Relaxed structures: Au2BiSbS4

A uniaxial stress strained Au2BiSbS4 along [001]. Positive strain is tensile. Indices refer to the conventional cell of the ordered crystal (Cc). The atoms and the rest of the lattice relaxed, so that the only stress is the imposed one.

Au2BiSbS4 (Cc), +0.5% uniaxial strain along [001], relaxed in PBE:
{"group": "Cc", "cell": {"a": 18.795, "b": 4.213, "c": 14.319, "beta": 106.07}, "sites": [["Au", "4a", 0.0011, 0.4981, 0.0021], ["Au", "4a", 0.0021, 0.4728, 0.7523], ["Bi", "4a", 0.3195, 0.4349, 0.8465], ["S", "4a", 0.0805, 0.4477, 0.6553], ["S", "4a", 0.2133, 0.0533, 0.3309], ["S", "4a", 0.2814, 0.4597, 0.662], ["S", "4a", 0.4226, 0.0489, 0.348], ["Sb", "4a", 0.1794, 0.0974, 0.1531]]}

Au2BiSbS4 (Cc), +1% uniaxial strain along [001], relaxed in PBE:
{"group": "Cc", "cell": {"a": 18.756, "b": 4.211, "c": 14.39, "beta": 106.14}, "sites": [["Au", "4a", 0.0011, 0.4981, 0.002], ["Au", "4a", 0.0021, 0.4728, 0.7522], ["Bi", "4a", 0.3196, 0.4351, 0.8462], ["S", "4a", 0.0801, 0.4479, 0.6551], ["S", "4a", 0.2131, 0.0531, 0.3303], ["S", "4a", 0.2816, 0.4598, 0.6626], ["S", "4a", 0.423, 0.0488, 0.3483], ["Sb", "4a", 0.1794, 0.0971, 0.1533]]}

Au2BiSbS4 (Cc), +1.5% uniaxial strain along [001], other dimensions held, relaxed in PBE:
{"group": "Cc", "cell": {"a": 18.862, "b": 4.215, "c": 14.461, "beta": 106.29}, "sites": [["Au", "4a", 0.001, 0.4977, 0.0022], ["Au", "4a", 0.0022, 0.4728, 0.7524], ["Bi", "4a", 0.3201, 0.4332, 0.8451], ["S", "4a", 0.0794, 0.4472, 0.6552], ["S", "4a", 0.2141, 0.0545, 0.3303], ["S", "4a", 0.2807, 0.4594, 0.6623], ["S", "4a", 0.4238, 0.0495, 0.3484], ["Sb", "4a", 0.1788, 0.1009, 0.1541]]}
